Relaxed structures: Si5C3Ge2

Hydrostatic pressure was applied to Si5C3Ge2. The atoms and the lattice relaxed at each pressure.

Si5C3Ge2 (I-4m2), relaxed in PBE (VASP):
{"group": "I-4m2", "cell": {"a": 3.373, "c": 24.867}, "sites": [["C", "2a", 0, 0, 0], ["C", "4e", 0, 0, 0.418], ["Ge", "4e", 0, 0, 0.1875], ["Si", "2d", 0, 0.5, 0.75], ["Si", "4f", 0, 0.5, 0.1223], ["Si", "4f", 0, 0.5, 0.5412]]}

Si5C3Ge2 (I-4m2), at 1.5 GPa, relaxed in PBE (VASP):
{"group": "I-4m2", "cell": {"a": 3.357, "c": 24.822}, "sites": [["C", "2b", 0, 0, 0.5], ["C", "4e", 0, 0, 0.082], ["Ge", "4e", 0, 0, 0.3126], ["Si", "2c", 0, 0.5, 0.25], ["Si", "4f", 0, 0.5, 0.0411], ["Si", "4f", 0, 0.5, 0.6222]]}

Si5C3Ge2 (I-4m2), at 3 GPa, relaxed in PBE (VASP):
{"group": "I-4m2", "cell": {"a": 3.342, "c": 24.779}, "sites": [["C", "2b", 0, 0, 0.5], ["C", "4e", 0, 0, 0.082], ["Ge", "4e", 0, 0, 0.3126], ["Si", "2c", 0, 0.5, 0.25], ["Si", "4f", 0, 0.5, 0.0411], ["Si", "4f", 0, 0.5, 0.622]]}

Si5C3Ge2 (I-4m2), at 4.5 GPa, relaxed in PBE (VASP):
{"group": "I-4m2", "cell": {"a": 3.329, "c": 24.725}, "sites": [["C", "2a", 0, 0, 0], ["C", "4e", 0, 0, 0.4181], ["Ge", "4e", 0, 0, 0.1873], ["Si", "2d", 0, 0.5, 0.75], ["Si", "4f", 0, 0.5, 0.1219], ["Si", "4f", 0, 0.5, 0.5411]]}

Si5C3Ge2 (I-4m2), at 6 GPa, relaxed in PBE (VASP):
{"group": "I-4m2", "cell": {"a": 3.317, "c": 24.662}, "sites": [["C", "2a", 0, 0, 0], ["C", "4e", 0, 0, 0.4181], ["Ge", "4e", 0, 0, 0.1873], ["Si", "2d", 0, 0.5, 0.75], ["Si", "4f", 0, 0.5, 0.1218], ["Si", "4f", 0, 0.5, 0.5411]]}
